Relaxed structures: Cs4H4TeSSe2

In Cs4H4TeSSe2, every Cs atom was replaced by Na, K or Rb. Each began in the structure of Cs4H4TeSSe2, and the atoms and the lattice relaxed within its symmetry.

Cs4H4TeSSe2 (Cm), relaxed in r2SCAN (our DFT code):
{"group": "Cm", "cell": {"a": 9.857, "b": 11.59, "c": 8.126, "beta": 114.54}, "sites": [["Cs", "2a", 0.2581, 0, 0.4859], ["Cs", "2a", 0.2854, 0.5, 0.5404], ["Cs", "4b", 0.2584, 0.2417, 0.005], ["H", "2a", 0.4318, 0.5, 0.115], ["H", "2a", 0.4573, 0, 0.1705], ["H", "4b", 0.0868, 0.2576, 0.3785], ["S", "2a", 0.0112, 0, 0.0145], ["Se", "4b", 0.0158, 0.2535, 0.5055], ["Te", "2a", 0.0235, 0.5, 0.0124]]}

Cs4H4TeSSe2 (Cm), relaxed in optPBE-vdW (VASP):
{"group": "Cm", "cell": {"a": 9.66, "b": 11.788, "c": 7.946, "beta": 112.43}, "sites": [["Cs", "2a", 0.2547, 0, 0.4855], ["Cs", "2a", 0.2825, 0.5, 0.5393], ["Cs", "4b", 0.2605, 0.2405, 0.0068], ["H", "2a", 0.4233, 0.5, 0.1085], ["H", "2a", 0.4539, 0, 0.1701], ["H", "4b", 0.0937, 0.2565, 0.3814], ["S", "2a", 0.0124, 0, 0.0118], ["Se", "4b", 0.0141, 0.2539, 0.5095], ["Te", "2a", 0.0256, 0.5, 0.0063]]}

Cs4H4TeSSe2 (Cm), relaxed in r2SCAN+D3(BJ)-ATM+SOC (our DFT code):
{"group": "Cm", "cell": {"a": 9.585, "b": 11.65, "c": 7.939, "beta": 113.11}, "sites": [["Cs", "2a", 0.2567, 0, 0.4862], ["Cs", "2a", 0.2836, 0.5, 0.5403], ["Cs", "4b", 0.2597, 0.2409, 0.0048], ["H", "2a", 0.4247, 0.5, 0.1136], ["H", "2a", 0.452, 0, 0.1698], ["H", "4b", 0.0934, 0.2572, 0.3799], ["S", "2a", 0.0109, 0, 0.0145], ["Se", "4b", 0.0143, 0.2535, 0.5053], ["Te", "2a", 0.0266, 0.5, 0.0122]]}

Cs4H4TeSSe2 (Cm), relaxed in HSE12s (our DFT code):
{"group": "Cm", "cell": {"a": 9.949, "b": 11.589, "c": 8.296, "beta": 116.1}, "sites": [["Cs", "2a", 0.2559, 0, 0.4856], ["Cs", "2a", 0.2877, 0.5, 0.5426], ["Cs", "4b", 0.2565, 0.2399, 0.0048], ["H", "2a", 0.4265, 0.5, 0.098], ["H", "2a", 0.4654, 0, 0.1692], ["H", "4b", 0.0869, 0.2577, 0.3871], ["S", "2a", 0.0142, 0, 0.0132], ["Se", "4b", 0.0145, 0.255, 0.5071], ["Te", "2a", 0.0238, 0.5, 0.0103]]}

Cs4H4TeSSe2 (Cm), relaxed in HSE06 (VASP):
{"group": "Cm", "cell": {"a": 9.998, "b": 11.6, "c": 8.327, "beta": 116.22}, "sites": [["Cs", "2a", 0.2558, 0, 0.4858], ["Cs", "2a", 0.2871, 0.5, 0.5421], ["Cs", "4b", 0.2569, 0.24, 0.0049], ["H", "2a", 0.4286, 0.5, 0.0988], ["H", "2a", 0.4654, 0, 0.1679], ["H", "4b", 0.0859, 0.2573, 0.3875], ["S", "2a", 0.0148, 0, 0.013], ["Se", "4b", 0.014, 0.2548, 0.5077], ["Te", "2a", 0.0238, 0.5, 0.0092]]}

Cs4H4TeSSe2 (Cm), relaxed in optB88-vdW (CP2K) (doubtful: it relaxed to a cell whose proportions differ from the given one's by over 8%):
{"group": "Cm", "cell": {"a": 9.304, "b": 11.969, "c": 7.769, "beta": 110.7}, "sites": [["Cs", "2a", 0.2485, 0, 0.4857], ["Cs", "2a", 0.2792, 0.5, 0.5387], ["Cs", "4b", 0.2637, 0.2397, 0.0069], ["H", "2a", 0.4085, 0.5, 0.0966], ["H", "2a", 0.4493, 0, 0.169], ["H", "4b", 0.1058, 0.2571, 0.3894], ["S", "2a", 0.0134, 0, 0.0109], ["Se", "4b", 0.0105, 0.2551, 0.5091], ["Te", "2a", 0.0304, 0.5, 0.0049]]}

Na4H4TeSSe2 (Cm), relaxed in PBEsol (our DFT code):
{"group": "Cm", "cell": {"a": 8.033, "b": 9.623, "c": 6.793, "beta": 116.58}, "sites": [["H", "2a", 0.3889, 0.5, 0.0803], ["H", "2a", 0.4678, 0, 0.2052], ["H", "4b", 0.1123, 0.255, 0.3784], ["Na", "2a", 0.2443, 0, 0.4743], ["Na", "2a", 0.3, 0.5, 0.5601], ["Na", "4b", 0.249, 0.2334, 0.0036], ["S", "2a", 0.0274, 0, 0.0148], ["Se", "4b", 0.0079, 0.2585, 0.5128], ["Te", "2a", 0.0225, 0.5, 0.9925]]}

Na4H4TeSSe2 (Cm), relaxed in optPBE-vdW (VASP):
{"group": "Cm", "cell": {"a": 8.332, "b": 9.626, "c": 6.944, "beta": 117.22}, "sites": [["H", "2a", 0.0246, 0, 0.8009], ["H", "2a", 0.0903, 0.5, 0.9091], ["H", "4b", 0.3963, 0.2496, 0.6254], ["Na", "2a", 0.1988, 0.5, 0.4426], ["Na", "2a", 0.2475, 0, 0.5271], ["Na", "4b", 0.2457, 0.2328, 0.9938], ["S", "2a", 0.4686, 0, 0.9884], ["Se", "4b", 0.4864, 0.2557, 0.4828], ["Te", "2a", 0.474, 0.5, 0.011]]}

Na4H4TeSSe2 (Cm), relaxed in r2SCAN+D3(BJ)-ATM+SOC (our DFT code):
{"group": "Cm", "cell": {"a": 8.193, "b": 9.437, "c": 6.819, "beta": 116.99}, "sites": [["H", "2a", 0.0296, 0, 0.8014], ["H", "2a", 0.0861, 0.5, 0.8966], ["H", "4b", 0.3981, 0.2494, 0.6312], ["Na", "2a", 0.2017, 0.5, 0.4439], ["Na", "2a", 0.2462, 0, 0.5223], ["Na", "4b", 0.2434, 0.234, 0.9961], ["S", "2a", 0.4698, 0, 0.9867], ["Se", "4b", 0.4859, 0.2551, 0.485], ["Te", "2a", 0.4728, 0.5, 0.0077]]}

Na4H4TeSSe2 (Cm), relaxed in HSE12s (our DFT code):
{"group": "Cm", "cell": {"a": 8.285, "b": 9.687, "c": 6.923, "beta": 117.49}, "sites": [["H", "2a", 0.402, 0.5, 0.0833], ["H", "2a", 0.4717, 0, 0.1996], ["H", "4b", 0.1021, 0.2518, 0.38], ["Na", "2a", 0.253, 0, 0.4727], ["Na", "2a", 0.3063, 0.5, 0.56], ["Na", "4b", 0.2429, 0.2315, 0.0026], ["S", "2a", 0.0294, 0, 0.0146], ["Se", "4b", 0.0075, 0.2568, 0.514], ["Te", "2a", 0.0216, 0.5, 0.9932]]}

Na4H4TeSSe2 (Cm), relaxed in HSE06 (VASP):
{"group": "Cm", "cell": {"a": 8.299, "b": 9.67, "c": 6.932, "beta": 117.4}, "sites": [["H", "2a", 0.4037, 0.5, 0.0863], ["H", "2a", 0.4722, 0, 0.1999], ["H", "4b", 0.1007, 0.2518, 0.3781], ["Na", "2a", 0.2523, 0, 0.4729], ["Na", "2a", 0.304, 0.5, 0.5597], ["Na", "4b", 0.2446, 0.2318, 0.0029], ["S", "2a", 0.0289, 0, 0.0141], ["Se", "4b", 0.0077, 0.2567, 0.5147], ["Te", "2a", 0.022, 0.5, 0.9926]]}

K4H4TeSSe2 (Cm), relaxed in PBEsol (our DFT code):
{"group": "Cm", "cell": {"a": 8.638, "b": 10.627, "c": 7.369, "beta": 115.29}, "sites": [["H", "2a", 0.038, 0, 0.8169], ["H", "2a", 0.1006, 0.5, 0.9141], ["H", "4b", 0.3863, 0.2576, 0.613], ["K", "2a", 0.2084, 0.5, 0.4539], ["K", "2a", 0.2488, 0, 0.5172], ["K", "4b", 0.2373, 0.2369, 0.9948], ["S", "2a", 0.4792, 0, 0.9867], ["Se", "4b", 0.4862, 0.2575, 0.4911], ["Te", "2a", 0.4664, 0.5, 0.9965]]}

K4H4TeSSe2 (Cm), relaxed in optPBE-vdW (VASP):
{"group": "Cm", "cell": {"a": 9.012, "b": 10.598, "c": 7.472, "beta": 115.19}, "sites": [["H", "2a", 0.0381, 0, 0.8215], ["H", "2a", 0.0764, 0.5, 0.8927], ["H", "4b", 0.4011, 0.2545, 0.6225], ["K", "2a", 0.2122, 0.5, 0.4575], ["K", "2a", 0.2452, 0, 0.5171], ["K", "4b", 0.2349, 0.2387, 0.9928], ["S", "2a", 0.4791, 0, 0.9898], ["Se", "4b", 0.4835, 0.2546, 0.4864], ["Te", "2a", 0.4707, 0.5, 0.0011]]}

K4H4TeSSe2 (Cm), relaxed in r2SCAN+D3(BJ)-ATM+SOC (our DFT code):
{"group": "Cm", "cell": {"a": 8.883, "b": 10.444, "c": 7.383, "beta": 115.32}, "sites": [["H", "2a", 0.0408, 0, 0.8211], ["H", "2a", 0.0749, 0.5, 0.886], ["H", "4b", 0.4013, 0.2549, 0.6252], ["K", "2a", 0.2122, 0.5, 0.4576], ["K", "2a", 0.2435, 0, 0.5152], ["K", "4b", 0.235, 0.2393, 0.9947], ["S", "2a", 0.4801, 0, 0.9877], ["Se", "4b", 0.4836, 0.2542, 0.4895], ["Te", "2a", 0.4697, 0.5, 0.9969]]}

K4H4TeSSe2 (Cm), relaxed in HSE12s (our DFT code):
{"group": "Cm", "cell": {"a": 9.037, "b": 10.631, "c": 7.564, "beta": 116.19}, "sites": [["H", "2a", 0.0314, 0, 0.8201], ["H", "2a", 0.0817, 0.5, 0.9047], ["H", "4b", 0.4004, 0.256, 0.617], ["K", "2a", 0.2067, 0.5, 0.4529], ["K", "2a", 0.2444, 0, 0.5174], ["K", "4b", 0.2399, 0.2371, 0.9951], ["S", "2a", 0.4773, 0, 0.9873], ["Se", "4b", 0.4843, 0.256, 0.4897], ["Te", "2a", 0.4703, 0.5, 0.9973]]}

K4H4TeSSe2 (Cm), relaxed in HSE06 (VASP):
{"group": "Cm", "cell": {"a": 9.067, "b": 10.637, "c": 7.578, "beta": 116.21}, "sites": [["H", "2a", 0.0324, 0, 0.821], ["H", "2a", 0.0795, 0.5, 0.9023], ["H", "4b", 0.4012, 0.256, 0.6176], ["K", "2a", 0.2075, 0.5, 0.4537], ["K", "2a", 0.2441, 0, 0.517], ["K", "4b", 0.2392, 0.2374, 0.995], ["S", "2a", 0.4774, 0, 0.9876], ["Se", "4b", 0.4843, 0.2557, 0.4892], ["Te", "2a", 0.4704, 0.5, 0.9978]]}

K4H4TeSSe2 (Cm), relaxed in optB88-vdW (CP2K):
{"group": "Cm", "cell": {"a": 8.848, "b": 10.513, "c": 7.309, "beta": 114.31}, "sites": [["H", "2a", 0.4186, 0.5, 0.1132], ["H", "2a", 0.4559, 0, 0.1824], ["H", "4b", 0.0965, 0.2549, 0.3735], ["K", "2a", 0.2494, 0, 0.4831], ["K", "2a", 0.282, 0.5, 0.5415], ["K", "4b", 0.2623, 0.2394, 0.0076], ["S", "2a", 0.0165, 0, 0.0101], ["Se", "4b", 0.0119, 0.2544, 0.5133], ["Te", "2a", 0.0254, 0.5, 0.9978]]}

Rb4H4TeSSe2 (Cm), relaxed in PBEsol (our DFT code):
{"group": "Cm", "cell": {"a": 8.941, "b": 11.107, "c": 7.657, "beta": 114.86}, "sites": [["H", "2a", 0.038, 0, 0.8236], ["H", "2a", 0.0998, 0.5, 0.9157], ["H", "4b", 0.3876, 0.2578, 0.6089], ["Rb", "2a", 0.2094, 0.5, 0.4563], ["Rb", "2a", 0.247, 0, 0.5155], ["Rb", "4b", 0.2366, 0.2373, 0.9949], ["S", "2a", 0.4828, 0, 0.9862], ["Se", "4b", 0.4855, 0.2571, 0.4928], ["Te", "2a", 0.4644, 0.5, 0.9927]]}

Rb4H4TeSSe2 (Cm), relaxed in optPBE-vdW (VASP):
{"group": "Cm", "cell": {"a": 9.321, "b": 11.12, "c": 7.717, "beta": 114.25}, "sites": [["H", "2a", 0.4213, 0.5, 0.1074], ["H", "2a", 0.4555, 0, 0.1733], ["H", "4b", 0.0943, 0.2554, 0.3803], ["Rb", "2a", 0.2527, 0, 0.4845], ["Rb", "2a", 0.283, 0.5, 0.5404], ["Rb", "4b", 0.261, 0.2398, 0.0069], ["S", "2a", 0.0143, 0, 0.0109], ["Se", "4b", 0.0132, 0.2543, 0.5116], ["Te", "2a", 0.0255, 0.5, 0.0027]]}

Rb4H4TeSSe2 (Cm), relaxed in r2SCAN+D3(BJ)-ATM+SOC (our DFT code):
{"group": "Cm", "cell": {"a": 9.213, "b": 10.97, "c": 7.659, "beta": 114.59}, "sites": [["H", "2a", 0.0426, 0, 0.8266], ["H", "2a", 0.0729, 0.5, 0.8866], ["H", "4b", 0.4018, 0.2559, 0.6219], ["Rb", "2a", 0.2124, 0.5, 0.4593], ["Rb", "2a", 0.2412, 0, 0.514], ["Rb", "4b", 0.2353, 0.2403, 0.9949], ["S", "2a", 0.4828, 0, 0.9869], ["Se", "4b", 0.4826, 0.2539, 0.4919], ["Te", "2a", 0.4694, 0.5, 0.9925]]}

Rb4H4TeSSe2 (Cm), relaxed in HSE12s (our DFT code):
{"group": "Cm", "cell": {"a": 9.43, "b": 11.071, "c": 7.881, "beta": 116.01}, "sites": [["H", "2a", 0.4191, 0.5, 0.0963], ["H", "2a", 0.4646, 0, 0.1746], ["H", "4b", 0.0918, 0.2568, 0.3851], ["Rb", "2a", 0.2535, 0, 0.4844], ["Rb", "2a", 0.288, 0.5, 0.5445], ["Rb", "4b", 0.2567, 0.2385, 0.005], ["S", "2a", 0.0162, 0, 0.013], ["Se", "4b", 0.0127, 0.2555, 0.5088], ["Te", "2a", 0.0253, 0.5, 0.0063]]}

Rb4H4TeSSe2 (Cm), relaxed in HSE06 (VASP):
{"group": "Cm", "cell": {"a": 9.469, "b": 11.08, "c": 7.899, "beta": 116.03}, "sites": [["H", "2a", 0.4211, 0.5, 0.0982], ["H", "2a", 0.4642, 0, 0.1742], ["H", "4b", 0.0907, 0.2567, 0.3843], ["Rb", "2a", 0.2537, 0, 0.4847], ["Rb", "2a", 0.2874, 0.5, 0.5438], ["Rb", "4b", 0.2573, 0.2387, 0.0051], ["S", "2a", 0.0162, 0, 0.0127], ["Se", "4b", 0.0127, 0.2553, 0.5092], ["Te", "2a", 0.0251, 0.5, 0.0059]]}

Rb4H4TeSSe2 (Cm), relaxed in optB88-vdW (CP2K):
{"group": "Cm", "cell": {"a": 9.124, "b": 11.097, "c": 7.563, "beta": 113.27}, "sites": [["H", "2a", 0.4164, 0.5, 0.1076], ["H", "2a", 0.4545, 0, 0.1763], ["H", "4b", 0.0981, 0.2561, 0.3793], ["Rb", "2a", 0.2503, 0, 0.4848], ["Rb", "2a", 0.2811, 0.5, 0.5393], ["Rb", "4b", 0.2627, 0.2398, 0.0077], ["S", "2a", 0.0142, 0, 0.0105], ["Se", "4b", 0.0121, 0.2547, 0.5114], ["Te", "2a", 0.0269, 0.5, 0.0014]]}

Rb4H4TeSSe2 (Cm), held on the lattice of Cs4H4TeSSe2, relaxed in r2SCAN (our DFT code):
{"group": "Cm", "cell": {"a": 9.857, "b": 11.589, "c": 8.13, "beta": 114.58}, "sites": [["H", "2a", 0.0262, 0, 0.8253], ["H", "2a", 0.0629, 0.5, 0.9032], ["H", "4b", 0.4116, 0.2571, 0.6158], ["Rb", "2a", 0.2085, 0.5, 0.4532], ["Rb", "2a", 0.2421, 0, 0.5189], ["Rb", "4b", 0.2424, 0.2366, 0.9934], ["S", "2a", 0.4716, 0, 0.9886], ["Se", "4b", 0.4841, 0.2555, 0.4902], ["Te", "2a", 0.4732, 0.5, 0.9952]]}

Rb4H4TeSSe2 (Cm), held on the lattice of Cs4H4TeSSe2, relaxed in PBEsol (our DFT code):
{"group": "Cm", "cell": {"a": 9.3, "b": 11.673, "c": 8.001, "beta": 114.41}, "sites": [["H", "2a", 0.4026, 0.5, 0.0698], ["H", "2a", 0.4685, 0, 0.1753], ["H", "4b", 0.1055, 0.2585, 0.4006], ["Rb", "2a", 0.2486, 0, 0.4765], ["Rb", "2a", 0.2883, 0.5, 0.5499], ["Rb", "4b", 0.2521, 0.2343, 0.0061], ["S", "2a", 0.0208, 0, 0.0111], ["Se", "4b", 0.0083, 0.2583, 0.5084], ["Te", "2a", 0.0284, 0.5, 0.0039]]}

Rb4H4TeSSe2 (Cm), held on the lattice of Cs4H4TeSSe2, relaxed in optPBE-vdW (VASP):
{"group": "Cm", "cell": {"a": 9.662, "b": 11.786, "c": 7.946, "beta": 112.44}, "sites": [["H", "2a", 0.0325, 0, 0.8248], ["H", "2a", 0.0714, 0.5, 0.9042], ["H", "4b", 0.4036, 0.2558, 0.615], ["Rb", "2a", 0.2105, 0.5, 0.4545], ["Rb", "2a", 0.2439, 0, 0.5194], ["Rb", "4b", 0.2399, 0.2379, 0.9926], ["S", "2a", 0.4743, 0, 0.9903], ["Se", "4b", 0.484, 0.255, 0.4877], ["Te", "2a", 0.4731, 0.5, 0.9995]]}

Rb4H4TeSSe2 (Cm), held on the lattice of Cs4H4TeSSe2, relaxed in r2SCAN+D3(BJ)-ATM+SOC (our DFT code):
{"group": "Cm", "cell": {"a": 9.635, "b": 11.608, "c": 7.937, "beta": 113.13}, "sites": [["H", "2a", 0.4279, 0.5, 0.1004], ["H", "2a", 0.4641, 0, 0.1762], ["H", "4b", 0.0893, 0.257, 0.3826], ["Rb", "2a", 0.2531, 0, 0.4813], ["Rb", "2a", 0.2857, 0.5, 0.5452], ["Rb", "4b", 0.2556, 0.2378, 0.0066], ["S", "2a", 0.0213, 0, 0.0112], ["Se", "4b", 0.0117, 0.2551, 0.5094], ["Te", "2a", 0.0238, 0.5, 0.0051]]}

Rb4H4TeSSe2 (Cm), held on the lattice of Cs4H4TeSSe2, relaxed in HSE12s (our DFT code):
{"group": "Cm", "cell": {"a": 9.984, "b": 11.556, "c": 8.278, "beta": 115.98}, "sites": [["H", "2a", 0.433, 0.5, 0.0823], ["H", "2a", 0.4783, 0, 0.1753], ["H", "4b", 0.0817, 0.2571, 0.3918], ["Rb", "2a", 0.2573, 0, 0.4791], ["Rb", "2a", 0.2954, 0.5, 0.5514], ["Rb", "4b", 0.2461, 0.2337, 0.0036], ["S", "2a", 0.0303, 0, 0.0109], ["Se", "4b", 0.009, 0.2566, 0.5119], ["Te", "2a", 0.0214, 0.5, 0.0031]]}

Rb4H4TeSSe2 (Cm), held on the lattice of Cs4H4TeSSe2, relaxed in HSE06 (VASP):
{"group": "Cm", "cell": {"a": 10.02, "b": 11.585, "c": 8.331, "beta": 116.3}, "sites": [["H", "2a", 0.4331, 0.5, 0.0808], ["H", "2a", 0.4766, 0, 0.172], ["H", "4b", 0.0821, 0.2564, 0.3942], ["Rb", "2a", 0.2576, 0, 0.4793], ["Rb", "2a", 0.2949, 0.5, 0.5507], ["Rb", "4b", 0.2467, 0.2338, 0.0037], ["S", "2a", 0.0305, 0, 0.0106], ["Se", "4b", 0.0087, 0.2564, 0.5128], ["Te", "2a", 0.0215, 0.5, 0.0018]]}

Rb4H4TeSSe2 (Cm), held on the lattice of Cs4H4TeSSe2, relaxed in optB88-vdW (CP2K) (doubtful: it relaxed to a cell whose proportions differ from the given one's by over 8%):
{"group": "Cm", "cell": {"a": 9.301, "b": 11.97, "c": 7.77, "beta": 110.7}, "sites": [["H", "2a", 0.0389, 0, 0.8234], ["H", "2a", 0.086, 0.5, 0.9142], ["H", "4b", 0.3893, 0.2573, 0.608], ["Rb", "2a", 0.2121, 0.5, 0.4559], ["Rb", "2a", 0.2474, 0, 0.5204], ["Rb", "4b", 0.2399, 0.2376, 0.9917], ["S", "2a", 0.4753, 0, 0.9915], ["Se", "4b", 0.4855, 0.2561, 0.4893], ["Te", "2a", 0.4717, 0.5, 0.9999]]}
